Relaxed structures: ZrSn3S7Se

One point defect at a time was put into ZrSn3S7Se: S vacancy (site 3 of 7); S vacancy (site 6 of 7). The perfect cell has 36 atoms. Its lattice was held, and the atoms relaxed.

ZrSn3S7Se (Pm), relaxed in r2SCAN+D3(BJ):
{"group": "Pm", "cell": {"a": 8.706, "b": 3.676, "c": 8.811, "beta": 93.75}, "sites": [["S", "1a", 0.0458, 0, 0.713], ["S", "1a", 0.4569, 0, 0.7922], ["S", "1a", 0.5361, 0, 0.2111], ["S", "1b", 0.2077, 0.5, 0.0366], ["S", "1b", 0.2979, 0.5, 0.4657], ["S", "1b", 0.7054, 0.5, 0.533], ["S", "1b", 0.7964, 0.5, 0.9546], ["Se", "1a", 0.9607, 0, 0.2988], ["Sn", "1a", 0.0023, 0, 0.0009], ["Sn", "1a", 0.5035, 0, 0.5076], ["Sn", "1b", 0.251, 0.5, 0.7513], ["Zr", "1b", 0.7362, 0.5, 0.2353]]}

A neutral S vacancy (site 3 of 7) in ZrSn3S7Se (Pm), 36-atom cell, relaxed in r2SCAN+D3(BJ):
35
Lattice="-8.7037 0 0.1948 0.3796 0 -8.8025 0 -11.0293 0" pbc="T T T"
Sn -8.102 0 -8.294
S -6.363 -8.967 -8.249
S -6.617 -5.515 -8.246
S -6.363 -2.062 -8.249
S -3.816 -7.215 -6.898
S -3.816 -3.814 -6.898
S -3.638 0 -6.943
Sn -2.15 -8.978 -6.719
Sn -2.15 -2.052 -6.719
Sn -1.874 -5.515 -6.556
S -0.174 -7.41 -6.273
S -0.174 -3.62 -6.273
S -5.93 -9.199 -4.546
S -5.993 -5.515 -4.532
S -5.93 -1.83 -4.546
Sn -4.186 0 -4.371
Sn -4.228 -7.33 -4.328
Sn -4.228 -3.699 -4.328
S -2.364 -9.21 -4.202
S -2.364 -1.819 -4.202
S -2.408 -5.515 -4.064
Se -8.226 -7.362 -2.454
Se -8.226 -3.667 -2.454
Se -8.251 0 -2.177
Zr -6.308 -9.21 -1.863
Zr -6.315 -5.515 -1.899
Zr -6.308 -1.82 -1.863
S -4.535 -7.343 -1.8
S -4.535 -3.687 -1.8
S -4.526 0 -1.796
S -1.813 -9.166 -0.254
S -1.805 -5.515 -0.267
S -1.813 -1.863 -0.254
Sn -0.031 -7.366 -0.038
Sn -0.031 -3.664 -0.038

A neutral S vacancy (site 3 of 7) in ZrSn3S7Se (Pm), 36-atom cell, relaxed in rVV10:
35
Lattice="-8.7175 0 0.3477 0.5338 0 -8.8489 0 -11.2403 0" pbc="T T T"
Sn -7.947 0 -8.255
S -6.172 -9.145 -8.17
S -6.434 -5.62 -8.164
S -6.172 -2.095 -8.17
S -3.714 -7.347 -6.89
S -3.714 -3.893 -6.89
S -3.562 0 -6.939
Sn -2.033 -9.154 -6.697
Sn -2.033 -2.087 -6.697
Sn -1.726 -5.62 -6.516
S 0 -7.565 -6.269
S 0 -3.676 -6.269
S -5.916 -9.376 -4.468
S -5.981 -5.62 -4.454
S -5.916 -1.864 -4.468
Sn -4.173 -7.467 -4.274
Sn -4.173 -3.773 -4.274
Sn -4.129 0 -4.32
S -2.264 -9.392 -4.129
S -2.264 -1.848 -4.129
S -2.308 -5.62 -3.976
Se -8.219 -7.504 -2.372
Se -8.219 -3.736 -2.372
Se -8.231 0 -2.139
Zr -6.267 -9.392 -1.754
Zr -6.277 -5.62 -1.778
Zr -6.267 -1.848 -1.754
S -4.505 -7.484 -1.688
S -4.505 -3.756 -1.688
S -4.491 0 -1.677
S -1.851 -5.62 -0.253
S -1.847 -9.362 -0.239
S -1.847 -1.879 -0.239
Sn -0.043 -7.505 -0.066
Sn -0.043 -3.736 -0.066

A neutral S vacancy (site 6 of 7) in ZrSn3S7Se (Pm), 36-atom cell, relaxed in r2SCAN+D3(BJ):
35
Lattice="-8.7037 0 0.1948 0.3796 0 -8.8025 0 -11.0293 0" pbc="T T T"
Sn -8.324 0 -8.576
S -6.565 -9.203 -8.312
S -6.565 -1.826 -8.312
S -6.505 -5.515 -8.247
S -3.632 -7.405 -6.866
S -3.632 -3.624 -6.866
Sn -1.924 -5.515 -6.559
Sn -1.654 -8.983 -6.391
Sn -1.654 -2.046 -6.391
S 0.014 -7.221 -6.233
S 0.014 -3.808 -6.233
S -0.161 0 -6.176
Sn -4.439 0 -4.669
S -6.143 -8.967 -4.591
S -6.143 -2.063 -4.591
S -5.902 -5.515 -4.539
Sn -4.178 -7.353 -4.332
Sn -4.178 -3.676 -4.332
S -2.401 -9.148 -4.06
S -2.401 -1.881 -4.06
S -2.397 -5.515 -4.046
Se -8.302 -7.324 -2.398
Se -8.302 -3.706 -2.398
Se -8.344 0 -2.408
Zr -6.359 -9.205 -2.111
Zr -6.359 -1.824 -2.111
S -4.606 0 -2.062
Zr -6.291 -5.515 -1.911
S -4.601 -7.379 -1.737
S -4.601 -3.65 -1.737
S -1.789 -5.515 -0.236
S -1.837 -9.222 -0.099
S -1.837 -1.807 -0.099
Sn -8.681 -7.343 0.185
Sn -8.681 -3.686 0.185

A neutral S vacancy (site 6 of 7) in ZrSn3S7Se (Pm), 36-atom cell, relaxed in rVV10:
35
Lattice="-8.7175 0 0.3477 0.5338 0 -8.8489 0 -11.2403 0" pbc="T T T"
S -6.38 -9.382 -8.216
S -6.38 -1.858 -8.216
S -6.322 -5.62 -8.136
S -3.58 -7.563 -6.885
S -3.58 -3.677 -6.885
Sn -1.843 -5.62 -6.594
Sn -1.54 -9.164 -6.406
Sn -1.54 -2.076 -6.406
S 0.14 -7.354 -6.249
S 0.14 -3.887 -6.249
S -0.004 0 -6.184
Sn -4.405 0 -4.558
S -6.141 -9.143 -4.479
S -6.141 -2.097 -4.479
S -5.892 -5.62 -4.43
Sn -4.125 -7.49 -4.307
Sn -4.125 -3.751 -4.307
S -2.315 -9.337 -4.028
S -2.301 -5.62 -4.016
S -2.315 -1.903 -4.028
Se -8.251 -7.462 -2.31
Se -8.251 -3.779 -2.31
Se -8.301 0 -2.328
Zr -6.284 -9.378 -1.955
Zr -6.284 -1.863 -1.955
S -4.536 0 -1.897
Zr -6.204 -5.62 -1.731
S -4.531 -7.519 -1.619
S -4.531 -3.721 -1.619
S -1.841 -5.62 -0.271
S -1.889 -9.408 -0.118
S -1.889 -1.832 -0.118
Sn -0.002 0 -0.004
Sn -8.711 -7.487 0.305
Sn -8.711 -3.754 0.305
